Computed properties of La3P2S (P-3m1)

This crystal was derived from La3N2S (P-3m1) by replacing N by P.

We optimised the atoms and lattice with plane-wave r2SCAN, keeping the symmetry. For comparison we relaxed it with the hybrid HSE06.

Computing times, on virtual CPUs of a shared Intel Xeon server
Method | k-points | One run
r2SCAN | 10×10×3 | 69 s on 1 CPU
r2SCAN+rVV10+SOC | 10×10×3 | 2.2 min on 1 CPU
HSE12s | 8×8×3 | 2.4 min on 2 CPUs
HSE06 | 8×8×3 | 2.7 min on 2 CPUs
One run is the wall time to compute the 6-atom cell from scratch, at fixed geometry with those k-points, plus any analysis of its bands, orbitals and charges, which differs between methods.

The formation energy's elemental references include orthorhombic P and the S8 molecule. The plasma energy is the unscreened one, from the bands' slopes on the Fermi surface, which was sampled on a fine grid of its own, and not on the k-mesh. It is not the plasmon's energy, which is shifted by transitions between bands. Among metals that have been measured, Drude fits to optical data mostly come within 10% of such values for simple and noble metals. They are up to about 40% lower for transition metals and their compounds, and lower still for strongly correlated ones. The mean over directions is a root mean square. The resistivity is only the part that phonons cause in a perfect, ordered crystal, by the Boltzmann equation with harmonic phonons and no thermal expansion. In tests, half of 74 compounds measured 1.1 to 2 times r2SCAN's value, or 1.2 to 2.1 times PBEsol's, in part from their defects. A quarter measured more, carbides often several times as much, and a few about a third less than was computed. The mean over directions is the inverse of the mean conductivity, and is near a polycrystal's value. HSE06 tends to make a metal's bands too wide and its moments too large, so a GGA is often nearer to measurement.

The crystal is trigonal (P-3m1). Its primitive cell in JSON:
{"lattice_angstrom": [[4.2538, 0.0, 0.0], [-2.1269, 3.6839, 0.0], [0.0, 0.0, 10.4034]], "species": ["P", "P", "S", "La", "La", "La"], "fractional": [[0.3333, 0.6667, 0.829], [0.6667, 0.3333, 0.171], [0.0, 0.0, 0.5], [0.0, 0.0, 0.0], [0.3333, 0.6667, 0.3283], [0.6667, 0.3333, 0.6717]]}

Method | Formation energy (eV/atom) | Volume per atom (Å³) | Resistivity from phonons at 300 K (mean over directions), in μΩ cm | Drude plasma energy (mean over directions), in eV
r2SCAN | −2.087 | 27.17 | 22.1 | 3.62
HSE06 | −2.043 | 26.83 | n/a | n/a

It has no band gap in r2SCAN, and the states at the Fermi level are mainly La d. It has none in HSE12s or HSE06 either.

At 0 K, r2SCAN finds no imaginary vibration in a supercell of 192 atoms.